Relaxed structures: HfSiC2

A uniaxial stress strained HfSiC2 along [1-100]. Positive strain is tensile. Indices refer to the conventional cell of the ordered crystal (P3m1). The atoms and the rest of the lattice relaxed, so that the only stress is the imposed one.

HfSiC2 (P3m1), -0.8% uniaxial strain along [1-100], relaxed in PBEsol (Quantum ESPRESSO):
{"group": "Cm", "cell": {"a": 5.782, "b": 3.369, "c": 5.339, "beta": 90.12}, "sites": [["C", "2a", 0.1666, 0.5, 0.408], ["C", "2a", 0.3326, 0, 0.8494], ["Hf", "2a", 0.1674, 0.5, 0.9897], ["Si", "2a", 0.3333, 0, 0.5029]]}

HfSiC2 (P3m1), -0.8% uniaxial strain along [1-100], relaxed in PBE (GPAW):
{"group": "Cm", "cell": {"a": 5.818, "b": 3.391, "c": 5.41, "beta": 90.12}, "sites": [["C", "2a", 0.1665, 0.5, 0.4064], ["C", "2a", 0.3327, 0, 0.8487], ["Hf", "2a", 0.1675, 0.5, 0.9909], ["Si", "2a", 0.3334, 0, 0.5039]]}

HfSiC2 (P3m1), -1.6% uniaxial strain along [1-100], relaxed in PBEsol (Quantum ESPRESSO):
{"group": "Cm", "cell": {"a": 5.735, "b": 3.374, "c": 5.357, "beta": 90.3}, "sites": [["C", "2a", 0.1664, 0.5, 0.4077], ["C", "2a", 0.332, 0, 0.8485], ["Hf", "2a", 0.1685, 0.5, 0.9907], ["Si", "2a", 0.3332, 0, 0.503]]}

HfSiC2 (P3m1), -1.6% uniaxial strain along [1-100], relaxed in PBE (GPAW):
{"group": "Cm", "cell": {"a": 5.771, "b": 3.396, "c": 5.427, "beta": 90.28}, "sites": [["C", "2a", 0.1663, 0.5, 0.4062], ["C", "2a", 0.332, 0, 0.8479], ["Hf", "2a", 0.1684, 0.5, 0.9919], ["Si", "2a", 0.3333, 0, 0.504]]}

HfSiC2 (P3m1), -2.4% uniaxial strain along [1-100], relaxed in PBEsol (Quantum ESPRESSO):
{"group": "Cm", "cell": {"a": 5.688, "b": 3.38, "c": 5.374, "beta": 90.55}, "sites": [["C", "2a", 0.1659, 0.5, 0.4074], ["C", "2a", 0.3314, 0, 0.8477], ["Hf", "2a", 0.1698, 0.5, 0.9918], ["Si", "2a", 0.3329, 0, 0.5032]]}

HfSiC2 (P3m1), -2.4% uniaxial strain along [1-100], relaxed in PBE (GPAW):
{"group": "Cm", "cell": {"a": 5.723, "b": 3.402, "c": 5.442, "beta": 90.49}, "sites": [["C", "2a", 0.1659, 0.5, 0.406], ["C", "2a", 0.3314, 0, 0.8472], ["Hf", "2a", 0.1696, 0.5, 0.9928], ["Si", "2a", 0.333, 0, 0.504]]}

HfSiC2 (P3m1), -2.4% uniaxial strain along [1-100], other dimensions held, relaxed in PBEsol (Quantum ESPRESSO):
{"group": "Cm", "cell": {"a": 5.689, "b": 3.365, "c": 5.319, "beta": 90.0}, "sites": [["C", "2a", 0.1676, 0.5, 0.4085], ["C", "2a", 0.331, 0, 0.8484], ["Hf", "2a", 0.1679, 0.5, 0.991], ["Si", "2a", 0.3335, 0, 0.5022]]}

HfSiC2 (P3m1), -2.4% uniaxial strain along [1-100], other dimensions held, relaxed in PBE (GPAW):
{"group": "Cm", "cell": {"a": 5.724, "b": 3.386, "c": 5.393, "beta": 90.0}, "sites": [["C", "2a", 0.1674, 0.5, 0.4069], ["C", "2a", 0.3311, 0, 0.8476], ["Hf", "2a", 0.1679, 0.5, 0.9923], ["Si", "2a", 0.3336, 0, 0.5032]]}
